Relaxed structures: Pd2Si

Films of Pd2Si with (10-10) faces were cut to different thicknesses. Each has the bulk's composition, and bare surfaces. The in-plane lattice was held at the bulk's, and all atoms relaxed.

The (10-10) surface of Pd2Si (P-62m), 5.7 Å film, relaxed in PBE (Quantum ESPRESSO):
9
Lattice="3.5159 0 0 0 6.5352 0 0 0 17.4572" pbc="T T F"
Pd 1.758 4.891 6.625
Si 0 6.483 6.939
Pd 0 2.327 7.178
Pd 1.758 0.64 8.729
Si 1.758 3.122 8.729
Pd 0 4.78 8.729
Pd 0 2.327 10.279
Si 0 6.483 10.518
Pd 1.758 4.891 10.832

The (10-10) surface of Pd2Si (P-62m), 11.3 Å film, relaxed in PBE (Quantum ESPRESSO):
18
Lattice="3.5159 0 0 0 6.5352 0 0 0 23.1147" pbc="T T F"
Pd 1.758 4.923 6.686
Si 0 0.018 6.949
Pd 0 2.43 7.139
Pd 1.758 0.673 8.627
Si 1.758 3.225 8.615
Pd 0 4.941 8.862
Pd 0 2.32 10.168
Si 0 6.482 10.675
Pd 1.758 4.398 11.035
Pd 1.758 1.13 12.079
Si 0 3.214 12.44
Pd 0 5.587 12.947
Pd 0 1.673 14.253
Pd 1.758 3.94 14.488
Si 1.758 6.492 14.5
Pd 0 5.697 15.976
Si 0 3.286 16.166
Pd 1.758 1.655 16.429

The (10-10) surface of Pd2Si (P-62m), 17.0 Å film, relaxed in PBE (Quantum ESPRESSO):
27
Lattice="3.5159 0 0 0 6.5352 0 0 0 28.7723" pbc="T T F"
Pd 1.758 4.955 6.683
Si 0 0.048 6.954
Pd 0 2.457 7.149
Pd 1.758 0.701 8.641
Si 1.758 3.25 8.629
Pd 0 4.962 8.853
Pd 0 2.338 10.179
Si 0 6.51 10.657
Pd 1.758 4.408 11.025
Pd 1.758 1.236 12.14
Si 0 3.214 12.488
Pd 0 5.625 12.894
Pd 0 1.685 14.386
Pd 1.758 3.908 14.386
Si 1.758 6.489 14.386
Pd 0 5.625 15.879
Si 0 3.214 16.284
Pd 1.758 1.236 16.632
Pd 1.758 4.408 17.747
Si 0 6.51 18.115
Pd 0 2.338 18.593
Pd 0 4.962 19.919
Pd 1.758 0.701 20.131
Si 1.758 3.25 20.143
Pd 0 2.457 21.623
Si 0 0.048 21.819
Pd 1.758 4.955 22.089

The (10-10) surface of Pd2Si (P-62m), 22.6 Å film, relaxed in PBE (Quantum ESPRESSO):
36
Lattice="3.5159 0 0 0 6.5352 0 0 0 34.4299" pbc="T T F"
Pd 1.758 4.966 6.681
Si 0 0.059 6.951
Pd 0 2.468 7.143
Pd 1.758 0.713 8.638
Si 1.758 3.262 8.624
Pd 0 4.974 8.852
Pd 0 2.353 10.174
Si 0 6.52 10.66
Pd 1.758 4.425 11.024
Pd 1.758 1.231 12.123
Si 0 3.228 12.478
Pd 0 5.631 12.904
Pd 0 1.695 14.356
Pd 1.758 3.922 14.404
Si 1.758 6.499 14.396
Pd 0 5.637 15.897
Si 0 3.231 16.261
Pd 1.758 1.27 16.595
Pd 1.758 4.538 17.835
Si 0 6.499 18.169
Pd 0 2.369 18.533
Pd 1.758 0.654 20.026
Si 1.758 3.232 20.034
Pd 0 4.963 20.074
Pd 0 2.363 21.526
Si 0 6.496 21.952
Pd 1.758 4.498 22.307
Pd 1.758 1.157 23.406
Si 0 3.253 23.77
Pd 0 5.62 24.256
Pd 0 1.706 25.578
Pd 1.758 3.98 25.791
Si 1.758 6.53 25.806
Pd 0 5.736 27.287
Si 0 3.326 27.478
Pd 1.758 1.698 27.749
